Relaxed structures: Nb4Sn3

In Nb4Sn3, one Sn atom in 15 (14-fold site) was replaced by Al or Ga. All runs used one cell of 35 atoms, in which the atoms and the lattice relaxed.

Nb4Sn3 (I4/mmm), relaxed in r2SCAN+rVV10:
{"group": "I4/mmm", "cell": {"a": 3.592, "c": 21.09}, "sites": [["Nb", "4e", 0, 0, 0.1397], ["Nb", "4e", 0, 0, 0.4287], ["Sn", "2a", 0, 0, 0], ["Sn", "4e", 0, 0, 0.2905]]}

Nb4Sn3 (I4/mmm), relaxed in HSE06:
{"group": "I4/mmm", "cell": {"a": 3.591, "c": 21.013}, "sites": [["Nb", "4e", 0, 0, 0.1396], ["Nb", "4e", 0, 0, 0.4285], ["Sn", "2a", 0, 0, 0], ["Sn", "4e", 0, 0, 0.2905]]}

Al substituting for Sn (14-fold site) in Nb4Sn3 (I4/mmm), 1 in 15, relaxed in r2SCAN:
{"group": "I4", "cell": {"a": 8.039, "c": 21.077}, "sites": [["Al", "2a", 0, 0, 0.8905], ["Nb", "2a", 0, 0, 0.0244], ["Nb", "2a", 0, 0, 0.1733], ["Nb", "2a", 0, 0, 0.4601], ["Nb", "2a", 0, 0, 0.7383], ["Nb", "8c", 0.0973, 0.6993, 0.2402], ["Nb", "8c", 0.0993, 0.6991, 0.5279], ["Nb", "8c", 0.0997, 0.7029, 0.9596], ["Nb", "8c", 0.1002, 0.6992, 0.672], ["Sn", "2a", 0, 0, 0.3104], ["Sn", "2a", 0, 0, 0.5996], ["Sn", "8c", 0.0974, 0.7096, 0.8111], ["Sn", "8c", 0.099, 0.6988, 0.3903], ["Sn", "8c", 0.1002, 0.7016, 0.0998]]}

Al substituting for Sn (14-fold site) in Nb4Sn3 (I4/mmm), 1 in 15, relaxed in PBEsol:
{"group": "I4", "cell": {"a": 7.96, "c": 21.003}, "sites": [["Al", "2a", 0, 0, 0.8909], ["Nb", "2a", 0, 0, 0.0247], ["Nb", "2a", 0, 0, 0.173], ["Nb", "2a", 0, 0, 0.4606], ["Nb", "2a", 0, 0, 0.7378], ["Nb", "8c", 0.0974, 0.6992, 0.2397], ["Nb", "8c", 0.0993, 0.6991, 0.528], ["Nb", "8c", 0.0997, 0.7028, 0.96], ["Nb", "8c", 0.1002, 0.6992, 0.6719], ["Sn", "2a", 0, 0, 0.3101], ["Sn", "2a", 0, 0, 0.5996], ["Sn", "8c", 0.0977, 0.7092, 0.8109], ["Sn", "8c", 0.0989, 0.6988, 0.3905], ["Sn", "8c", 0.1002, 0.7016, 0.0998]]}

Al substituting for Sn (14-fold site) in Nb4Sn3 (I4/mmm), 1 in 15, relaxed in r2SCAN+rVV10:
{"group": "I4", "cell": {"a": 8.012, "c": 21.024}, "sites": [["Al", "2a", 0, 0, 0.8904], ["Nb", "2a", 0, 0, 0.0246], ["Nb", "2a", 0, 0, 0.1731], ["Nb", "2a", 0, 0, 0.46], ["Nb", "2a", 0, 0, 0.7383], ["Nb", "8c", 0.0974, 0.6993, 0.2403], ["Nb", "8c", 0.0993, 0.6991, 0.5279], ["Nb", "8c", 0.0997, 0.7028, 0.9595], ["Nb", "8c", 0.1002, 0.6992, 0.672], ["Sn", "2a", 0, 0, 0.3104], ["Sn", "2a", 0, 0, 0.5996], ["Sn", "8c", 0.0975, 0.7095, 0.8112], ["Sn", "8c", 0.099, 0.6988, 0.3902], ["Sn", "8c", 0.1002, 0.7016, 0.0998]]}

Al substituting for Sn (14-fold site) in Nb4Sn3 (I4/mmm), 1 in 15, relaxed in HSE06:
{"group": "I4", "cell": {"a": 8.008, "c": 20.961}, "sites": [["Al", "2a", 0, 0, 0.8905], ["Nb", "2a", 0, 0, 0.0242], ["Nb", "2a", 0, 0, 0.1736], ["Nb", "2a", 0, 0, 0.4601], ["Nb", "2a", 0, 0, 0.7382], ["Nb", "8c", 0.0973, 0.6994, 0.2401], ["Nb", "8c", 0.0994, 0.6991, 0.5278], ["Nb", "8c", 0.0997, 0.7026, 0.9597], ["Nb", "8c", 0.1002, 0.6992, 0.6721], ["Sn", "2a", 0, 0, 0.3106], ["Sn", "2a", 0, 0, 0.5996], ["Sn", "8c", 0.0974, 0.7095, 0.811], ["Sn", "8c", 0.0991, 0.6988, 0.3902], ["Sn", "8c", 0.1001, 0.7017, 0.0998]]}

Ga substituting for Sn (14-fold site) in Nb4Sn3 (I4/mmm), 1 in 15, relaxed in r2SCAN:
{"group": "I4", "cell": {"a": 8.041, "c": 21.064}, "sites": [["Ga", "2a", 0, 0, 0.8927], ["Nb", "2a", 0, 0, 0.0247], ["Nb", "2a", 0, 0, 0.173], ["Nb", "2a", 0, 0, 0.46], ["Nb", "2a", 0, 0, 0.7384], ["Nb", "8c", 0.0984, 0.6993, 0.24], ["Nb", "8c", 0.0995, 0.7028, 0.9595], ["Nb", "8c", 0.0997, 0.6992, 0.5278], ["Nb", "8c", 0.1002, 0.6995, 0.672], ["Sn", "2a", 0, 0, 0.3101], ["Sn", "2a", 0, 0, 0.5995], ["Sn", "8c", 0.0975, 0.7087, 0.8112], ["Sn", "8c", 0.0987, 0.6991, 0.3901], ["Sn", "8c", 0.1, 0.7014, 0.0997]]}

Ga substituting for Sn (14-fold site) in Nb4Sn3 (I4/mmm), 1 in 15, relaxed in PBEsol:
{"group": "I4", "cell": {"a": 7.96, "c": 20.995}, "sites": [["Ga", "2a", 0, 0, 0.8934], ["Nb", "2a", 0, 0, 0.0252], ["Nb", "2a", 0, 0, 0.1728], ["Nb", "2a", 0, 0, 0.4605], ["Nb", "2a", 0, 0, 0.7377], ["Nb", "8c", 0.0983, 0.6992, 0.2396], ["Nb", "8c", 0.0996, 0.7029, 0.9599], ["Nb", "8c", 0.0997, 0.6991, 0.5279], ["Nb", "8c", 0.1002, 0.6994, 0.6719], ["Sn", "2a", 0, 0, 0.3098], ["Sn", "2a", 0, 0, 0.5995], ["Sn", "8c", 0.0975, 0.7088, 0.811], ["Sn", "8c", 0.0985, 0.6991, 0.3903], ["Sn", "8c", 0.1001, 0.7013, 0.0997]]}

Ga substituting for Sn (14-fold site) in Nb4Sn3 (I4/mmm), 1 in 15, relaxed in r2SCAN+rVV10:
{"group": "I4", "cell": {"a": 8.014, "c": 21.008}, "sites": [["Ga", "2a", 0, 0, 0.8926], ["Nb", "2a", 0, 0, 0.0248], ["Nb", "2a", 0, 0, 0.173], ["Nb", "2a", 0, 0, 0.4599], ["Nb", "2a", 0, 0, 0.7386], ["Nb", "8c", 0.0984, 0.6993, 0.2402], ["Nb", "8c", 0.0995, 0.7029, 0.9594], ["Nb", "8c", 0.0996, 0.6992, 0.5278], ["Nb", "8c", 0.1002, 0.6995, 0.672], ["Sn", "2a", 0, 0, 0.3102], ["Sn", "2a", 0, 0, 0.5996], ["Sn", "8c", 0.0975, 0.7087, 0.8113], ["Sn", "8c", 0.0986, 0.6991, 0.39], ["Sn", "8c", 0.1, 0.7014, 0.0997]]}

Ga substituting for Sn (14-fold site) in Nb4Sn3 (I4/mmm), 1 in 15, relaxed in HSE06:
{"group": "I4", "cell": {"a": 8.01, "c": 20.949}, "sites": [["Ga", "2a", 0, 0, 0.8923], ["Nb", "2a", 0, 0, 0.0245], ["Nb", "2a", 0, 0, 0.1733], ["Nb", "2a", 0, 0, 0.4601], ["Nb", "2a", 0, 0, 0.7384], ["Nb", "8c", 0.0983, 0.6995, 0.24], ["Nb", "8c", 0.0995, 0.7025, 0.9596], ["Nb", "8c", 0.0997, 0.6992, 0.5277], ["Nb", "8c", 0.1003, 0.6995, 0.6721], ["Sn", "2a", 0, 0, 0.3103], ["Sn", "2a", 0, 0, 0.5995], ["Sn", "8c", 0.0975, 0.7085, 0.8111], ["Sn", "8c", 0.0988, 0.699, 0.3901], ["Sn", "8c", 0.1, 0.7015, 0.0998]]}
